Relaxed structures: InAlP2

In InAlP2, one In atom in 8 was replaced by Zn, Ge or Cd. All runs used one cell of 32 atoms, in which the atoms and the lattice relaxed.

InAlP2 (I-42d), relaxed in r2SCAN (VASP):
{"group": "I-42d", "cell": {"a": 5.688, "c": 11.305}, "sites": [["Al", "4b", 0, 0, 0.5], ["In", "4a", 0, 0, 0], ["P", "8d", 0.2224, 0.25, 0.625]]}

InAlP2 (I-42d), relaxed in vdW-DF3-opt2 (Quantum ESPRESSO):
{"group": "I-42d", "cell": {"a": 5.707, "c": 11.354}, "sites": [["Al", "4b", 0, 0, 0.5], ["In", "4a", 0, 0, 0], ["P", "8d", 0.2234, 0.25, 0.625]]}

Zn substituting for In in InAlP2 (I-42d), 1 in 8, relaxed in r2SCAN (VASP):
{"group": "I-4", "cell": {"a": 7.982, "c": 22.636}, "sites": [["Al", "4e", 0, 0, 0.2488], ["Al", "4f", 0, 0.5, 0.501], ["Al", "8g", 0.2455, 0.2489, 0.6236], ["In", "2a", 0, 0, 0], ["In", "2c", 0, 0.5, 0.25], ["In", "2d", 0, 0.5, 0.75], ["In", "8g", 0.2443, 0.7516, 0.6231], ["P", "8g", 0.0132, 0.7621, 0.8137], ["P", "8g", 0.0133, 0.2643, 0.0626], ["P", "8g", 0.0137, 0.7646, 0.3124], ["P", "8g", 0.0144, 0.2512, 0.5585], ["Zn", "2b", 0, 0, 0.5]]}

Zn substituting for In in InAlP2 (I-42d), 1 in 8, relaxed in PBEsol (VASP):
{"group": "I-4", "cell": {"a": 7.958, "c": 22.602}, "sites": [["Al", "4e", 0, 0, 0.2487], ["Al", "4f", 0, 0.5, 0.5013], ["Al", "8g", 0.2452, 0.249, 0.6235], ["In", "2a", 0, 0, 0], ["In", "2c", 0, 0.5, 0.25], ["In", "2d", 0, 0.5, 0.75], ["In", "8g", 0.2439, 0.7516, 0.623], ["P", "8g", 0.0124, 0.7614, 0.8138], ["P", "8g", 0.0126, 0.264, 0.0626], ["P", "8g", 0.013, 0.764, 0.3124], ["P", "8g", 0.0139, 0.2495, 0.5581], ["Zn", "2b", 0, 0, 0.5]]}

Zn substituting for In in InAlP2 (I-42d), 1 in 8, relaxed in vdW-DF3-opt2 (Quantum ESPRESSO):
{"group": "I-4", "cell": {"a": 8.005, "c": 22.727}, "sites": [["Al", "4e", 0, 0, 0.2487], ["Al", "4f", 0, 0.5, 0.5012], ["Al", "8g", 0.2452, 0.2487, 0.6234], ["In", "2a", 0, 0, 0], ["In", "2c", 0, 0.5, 0.25], ["In", "2d", 0, 0.5, 0.75], ["In", "8g", 0.244, 0.7515, 0.6231], ["P", "8g", 0.0127, 0.2641, 0.0626], ["P", "8g", 0.0128, 0.7614, 0.8139], ["P", "8g", 0.0131, 0.7642, 0.3124], ["P", "8g", 0.0139, 0.2493, 0.558], ["Zn", "2b", 0, 0, 0.5]]}

Ge substituting for In in InAlP2 (I-42d), 1 in 8, relaxed in r2SCAN (VASP):
{"group": "I-4", "cell": {"a": 8.035, "c": 22.477}, "sites": [["Al", "4e", 0, 0, 0.2486], ["Al", "4f", 0, 0.5, 0.0008], ["Al", "8g", 0.2477, 0.2489, 0.6241], ["Ge", "2b", 0, 0, 0.5], ["In", "2a", 0, 0, 0], ["In", "2c", 0, 0.5, 0.25], ["In", "2d", 0, 0.5, 0.75], ["In", "8g", 0.2477, 0.2481, 0.376], ["P", "8g", 0.0131, 0.7618, 0.8138], ["P", "8g", 0.0135, 0.2581, 0.5594], ["P", "8g", 0.0142, 0.2636, 0.0627], ["P", "8g", 0.0142, 0.7651, 0.3122]]}

Ge substituting for In in InAlP2 (I-42d), 1 in 8, relaxed in PBEsol (VASP):
{"group": "I-4", "cell": {"a": 8.016, "c": 22.428}, "sites": [["Al", "4e", 0, 0, 0.2484], ["Al", "4f", 0, 0.5, 0.0007], ["Al", "8g", 0.2474, 0.2489, 0.6241], ["Ge", "2b", 0, 0, 0.5], ["In", "2a", 0, 0, 0], ["In", "2c", 0, 0.5, 0.25], ["In", "2d", 0, 0.5, 0.75], ["In", "8g", 0.2473, 0.2479, 0.3761], ["P", "8g", 0.0121, 0.7609, 0.8139], ["P", "8g", 0.0129, 0.2568, 0.5591], ["P", "8g", 0.0136, 0.263, 0.0627], ["P", "8g", 0.0137, 0.7646, 0.3121]]}

Ge substituting for In in InAlP2 (I-42d), 1 in 8, relaxed in vdW-DF3-opt2 (Quantum ESPRESSO):
{"group": "I-4", "cell": {"a": 8.062, "c": 22.575}, "sites": [["Al", "4e", 0, 0, 0.2486], ["Al", "4f", 0, 0.5, 0.0007], ["Al", "8g", 0.2475, 0.249, 0.6242], ["Ge", "2b", 0, 0, 0.5], ["In", "2a", 0, 0, 0], ["In", "2c", 0, 0.5, 0.25], ["In", "2d", 0, 0.5, 0.75], ["In", "8g", 0.2476, 0.2481, 0.376], ["P", "8g", 0.0125, 0.7612, 0.8138], ["P", "8g", 0.0129, 0.2573, 0.5593], ["P", "8g", 0.0137, 0.2631, 0.0627], ["P", "8g", 0.0138, 0.7647, 0.3122]]}

Cd substituting for In in InAlP2 (I-42d), 1 in 8, relaxed in r2SCAN (VASP):
{"group": "I-4", "cell": {"a": 8.019, "c": 22.749}, "sites": [["Al", "4e", 0, 0, 0.251], ["Al", "4f", 0, 0.5, 0], ["Al", "8g", 0.2485, 0.7491, 0.8752], ["Cd", "2b", 0, 0, 0.5], ["In", "2a", 0, 0, 0], ["In", "2c", 0, 0.5, 0.25], ["In", "2d", 0, 0.5, 0.75], ["In", "8g", 0.2487, 0.7491, 0.6246], ["P", "8g", 0.0135, 0.7649, 0.8118], ["P", "8g", 0.0136, 0.2633, 0.0626], ["P", "8g", 0.0138, 0.7629, 0.313], ["P", "8g", 0.0138, 0.2652, 0.563]]}

Cd substituting for In in InAlP2 (I-42d), 1 in 8, relaxed in PBEsol (VASP):
{"group": "I-4", "cell": {"a": 7.993, "c": 22.716}, "sites": [["Al", "4e", 0, 0, 0.251], ["Al", "4f", 0, 0.5, 0.5002], ["Al", "8g", 0.2485, 0.7489, 0.8753], ["Cd", "2b", 0, 0, 0.5], ["In", "2a", 0, 0, 0], ["In", "2c", 0, 0.5, 0.25], ["In", "2d", 0, 0.5, 0.75], ["In", "8g", 0.2484, 0.7488, 0.6245], ["P", "8g", 0.0129, 0.7642, 0.8119], ["P", "8g", 0.0129, 0.2628, 0.0625], ["P", "8g", 0.013, 0.7622, 0.313], ["P", "8g", 0.0132, 0.2631, 0.5626]]}

Cd substituting for In in InAlP2 (I-42d), 1 in 8, relaxed in vdW-DF3-opt2 (Quantum ESPRESSO):
{"group": "I-4", "cell": {"a": 8.041, "c": 22.843}, "sites": [["Al", "4e", 0, 0, 0.251], ["Al", "4f", 0, 0.5, 0.5001], ["Al", "8g", 0.2486, 0.7488, 0.8753], ["Cd", "2b", 0, 0, 0.5], ["In", "2a", 0, 0, 0], ["In", "2c", 0, 0.5, 0.25], ["In", "2d", 0, 0.5, 0.75], ["In", "8g", 0.2485, 0.7488, 0.6246], ["P", "8g", 0.0131, 0.7643, 0.8119], ["P", "8g", 0.0131, 0.263, 0.0625], ["P", "8g", 0.0132, 0.7624, 0.313], ["P", "8g", 0.0133, 0.2634, 0.5626]]}
